Computed properties of RbKMgO2 (I4mm)

This crystal was modelled from RbKCdO2 (I4mm) by replacing Cd by Mg.

How was it computed?
r2SCAN: meta-GGA DFT (our DFT code), gave the structure
HSE06: hybrid DFT (our DFT code), at the r2SCAN geometry
PBEsol: plane-wave DFT (our DFT code), relaxed for itself

Computing times, on virtual CPUs of a shared AMD EPYC server
Method | k-points | One run
r2SCAN (our DFT code) | 9×9×9 | 52 s on 1 CPU
r2SCAN (GPAW) | 9×9×9 | not given
PBEsol (our DFT code) | 9×9×9 | 33 s on 1 CPU
HSE06 (our DFT code) | 5×5×5 | 46 s on 1 CPU
RPA@r2SCAN (VASP) | n/a | not given
One run is the wall time to compute the 5-atom cell from scratch, at fixed geometry with those k-points, plus any analysis of its bands, orbitals and charges, which differs between methods. The RPA's time for a cell covers about twenty starts of its program, on the primitive cell and several k-meshes, which count as one run.

What does the calculation predict?
Band gap (eV): r2SCAN gives 1.35, HSE06 gives 2.14, PBEsol gives 0.89
Formation energy (eV/atom): r2SCAN gives −1.482, PBEsol gives −1.368
Volume per atom (Å³): r2SCAN gives 22.38, PBEsol gives 21.96
Harmonic-mean electron mass (m_e): r2SCAN gives 0.476, PBEsol gives 0.410
Highest TO phonon at Γ (cm⁻¹): PBEsol gives 792

In r2SCAN the gap is direct; the valence edge is mainly O p. The cohesive energies that follow leave out zero-point motion and spin-orbit coupling. Auxiliary-field quantum Monte Carlo (AFQMC, in our DFT code with VASP) gives a cohesive energy of 3.26 ± 0.05 eV/atom at the r2SCAN geometry, while PBEsol gives 3.41, r2SCAN gives 3.28, Hartree-Fock gives 1.70 and the RPA on Hartree-Fock's orbitals gives 2.95.

What is known of its stability?
At 0 K, PBEsol finds almost no stiffness against one strain, though local-orbital LDA in the program SIESTA finds no imaginary vibration at the zone centre. The RPA's numerical error is about 5 meV per atom in a crystal with a clear gap and 15 in one without, or at times three times that, so it doesn't resolve smaller differences. In RPA@r2SCAN (VASP), at the r2SCAN geometry, this crystal's formation energy from the elements is −1.568 eV/atom.

Where are the atoms?
The crystal is tetragonal (I4mm). Its primitive cell in POSCAR format:
RbKMgO2
1.0
0 -3.9747 0
-3.9747 0 0
1.9873 -1.9873 -7.0819
O K Rb Mg
2 1 1 1
Direct
0.5419 0.4581 0.9163
0.7991 0.2009 0.4017
0.3443 0.6557 0.3113
0.9953 0.0047 0.0095
0.6704 0.3296 0.6592

Rb has 5 O at 2.78 to 2.89 Å; K has 5 O at 2.80 to 2.88 Å.